Crystal record: ZrIrCoAl (F-43m)

ZrIrCoAl was built from HfIrCoAl (F-43m) by replacing Hf by Zr.

We optimised the atoms and lattice with plane-wave r2SCAN in our DFT code, keeping the symmetry. For comparison we relaxed it with the hybrid HSE06 (our DFT code) and PBEsol (our DFT code).

Computing times, on virtual CPUs of a shared AMD EPYC server
Method | k-points | One run
r2SCAN (our DFT code) | 10×10×10 | 50 s on 1 CPU
PBEsol (our DFT code) | 10×10×10 | 45 s on 1 CPU
TPSS (VASP) | 10×10×10 | not given
MN12-SX (VASP) | 8×8×8 | not given
HSE06 (our DFT code) | 8×8×8 | 59 s on 4 CPUs
PBEsol+DMFT (w2dynamics) | 16×16×16 | not given
One run is the wall time to compute the 4-atom cell from scratch, at fixed geometry with those k-points, plus any analysis of its bands, orbitals and charges, which differs between methods. MN12-SX (VASP) takes its exact exchange from every second k-point along each axis. DMFT's k-points and times are for primitive cells, which can have fewer atoms, and one run covers its bands and all the iterations of its loop.

r2SCAN tends to overstate a metal's moments. HSE06 tends to make a metal's bands too wide and its moments too large, so a GGA is often nearer to measurement. Bulk ZrIrCoAl was computed with parallel spins. At its relaxed geometry under PBEsol, one antiparallel start ends within 15 meV per magnetic atom, so the true order is left open. That test may not hold for r2SCAN, which finds much larger moments.

The crystal is cubic (F-43m). Its primitive cell in extended XYZ format, in Å:
4
Lattice="0 3.1142 3.1142 3.1142 0 3.1142 3.1142 3.1142 0" pbc="T T T"
Al 3.114 3.114 3.114
Co 4.671 4.671 4.671
Zr 0 0 0
Ir 1.557 1.557 1.557

Formation energy (eV/atom): r2SCAN gives −0.817, HSE06 gives −0.979, PBEsol gives −0.720
Spin moment per atom (μB): r2SCAN gives 0.25, HSE06 gives 0.25, PBEsol gives 0.25
Volume per atom (Å³): r2SCAN gives 15.10, HSE06 gives 15.20, PBEsol gives 14.73
Bulk modulus (GPa): HSE06 gives 182, PBEsol gives 199

It has no band gap in r2SCAN, and the states at the Fermi level are mainly Zr d, Al p and Ir d. It has none in MN12-SX or HSE06 either. r2SCAN-L in the program VASP has no result, as it failed a test of convergence. Dynamical mean-field theory (PBEsol+DMFT in w2dynamics; U = 7.3 eV and J = 0.88 eV on Co d) describes the paramagnet at 600 K. Such results depend on U and J. The paramagnet is a metal whose quasiparticles are damped, so its mass enhancement is rough. It has a mass enhancement of 2.4 and unscreened d moments of up to 0.8 μB.

At 0 K, r2SCAN finds no imaginary vibration at the zone centre.